Crystal record: LiAlSbNbO6 (Pm)

This crystal was derived from LiBi2NbO6 (Pm; itself made from PbTiO3 by substitution) by replacing 50% of the Bi by Sc in an ordered pattern, then replacing Sc by Al, then replacing Bi by Sb.

VASP relaxed the cell in PBEsol, with PBE PAW potentials (Li_sv, O, Al, Nb_sv, Sb), a 520 eV cutoff, Gaussian smearing of 0.02 eV. That geometry also served for the hybrid HSE06@PBE (GPAW).

Computing times, on virtual CPUs of a shared server
Method | k-points | One run
PBEsol (VASP) | 6×6×3 | not given
r2SCAN (VASP) | 6×6×3 | not given
HSE06@PBE (GPAW) | 3×4×2 | 3.4 min on 2 CPUs
One run is the wall time to compute the 10-atom cell from scratch, at fixed geometry with those k-points, plus any analysis of its bands, orbitals and charges, which differs between methods.

A machine-learned potential finds that this structure, once disturbed, distorts and gains at least 15 meV per atom.

Property | Method and value
Band gap (eV) | PBEsol gives 2.73, HSE06@PBE gives 4.12
Formation energy (eV/atom) | PBEsol gives −2.376
Volume per atom (Å³) | PBEsol gives 11.89

In PBEsol the gap is indirect; the valence edge is mainly O p and Sb s; the conduction edge is mainly Nb d.

At 0 K, the machine-learned potential MACE-MPA-0+D3(BJ) finds it unstable, with imaginary vibration at the zone centre (down to 132i cm⁻¹).

{"space_group": "Pm (No. 6)", "abc_angstrom": [4.182, 3.738, 7.608], "angles": [90, 91.93, 90], "sites": [["Li", "1a", 0.2876, 0, 0.5014], ["O", "1b", 0.4569, 0.5, 0.9949], ["O", "1a", 0.4612, 0, 0.7571], ["O", "1b", 0.9865, 0.5, 0.7789], ["O", "1b", 0.4935, 0.5, 0.5096], ["O", "1a", 0.4529, 0, 0.2477], ["O", "1b", 0.9961, 0.5, 0.2566], ["Nb", "1b", 0.5681, 0.5, 0.2621], ["Al", "1b", 0.5545, 0.5, 0.7479], ["Sb", "1a", 0.1231, 0, 0.9439]]}